Mg4InGaAs2N8 (Pm)

This crystal was derived from Mg2InSbN4 (Pmn21) by replacing 50% of the In by Ga in an ordered pattern, then replacing Sb by As.

How was it computed?
We optimised the atoms and lattice with plane-wave r2SCAN in our DFT code, keeping the symmetry. We then ran the hybrid HSE06 (our DFT code) on the result. For comparison we relaxed it with PBEsol (our DFT code).

Computing times, on virtual CPUs of a shared AMD EPYC server
Method | k-points | One run
r2SCAN (our DFT code) | 4×5×5 | 1.9 min on 1 CPU
PBEsol (our DFT code) | 4×5×5 | 66 s on 1 CPU
mBEEF (VASP) | 4×5×5 | not given
r2SCAN+D3(BJ)-ATM (our DFT code) | 4×5×5 | 62 s on 1 CPU
HSE06 (our DFT code) | 2×3×3 | 68 s on 1 CPU
DD-RSH-CAM (our DFT code) | 2×3×3 | 91 s on 1 CPU
One run is the wall time to compute the 16-atom cell from scratch, at fixed geometry with those k-points, plus any analysis of its bands, orbitals and charges, which differs between methods. One run of DD-RSH-CAM (our DFT code) leaves out the run for its permittivity.

Where are the atoms?
data_Mg4InGaAs2N8
_symmetry_space_group_name_H-M 'Pm'
_symmetry_Int_Tables_number 6
_cell_length_a 5.261
_cell_length_b 6.467
_cell_length_c 5.772
_cell_angle_alpha 90
_cell_angle_beta 90.02
_cell_angle_gamma 90
loop_
_atom_site_label
_atom_site_fract_x
_atom_site_fract_y
_atom_site_fract_z
N1 0.8734 0 0.3752
N2 0.413 0.5 0.6295
N3 0.3448 0 0.6547
N4 0.8475 0.5 0.3134
N5 0.8947 0.2197 0.8272
N6 0.3964 0.2637 0.1843
Mg1 0.9977 0.2423 0.1698
Mg2 0.4993 0.2463 0.8327
Ga1 0.501 0 0.3506
In1 0.0022 0.5 0.6541
As1 0.0024 0 0.6645
As2 0.5088 0.5 0.3301

What is known of its stability?
At 0 K, r2SCAN finds no imaginary vibration at the zone centre.

What does the calculation predict?
Property | r2SCAN | HSE06 | PBEsol
Band gap (eV) | 2.35 | 3.25 | 1.81
Formation energy (eV/atom) | −0.576 | n/a | −0.492
Volume per atom (Å³) | 12.27 | n/a | 12.30
Mean static permittivity | 9.1 | n/a | 9.7
Bulk modulus (GPa) | n/a | n/a | 143
Harmonic-mean electron mass (m_e) | 0.225 | n/a | 0.209

In r2SCAN the gap is nearly direct; the valence edge is mainly N p.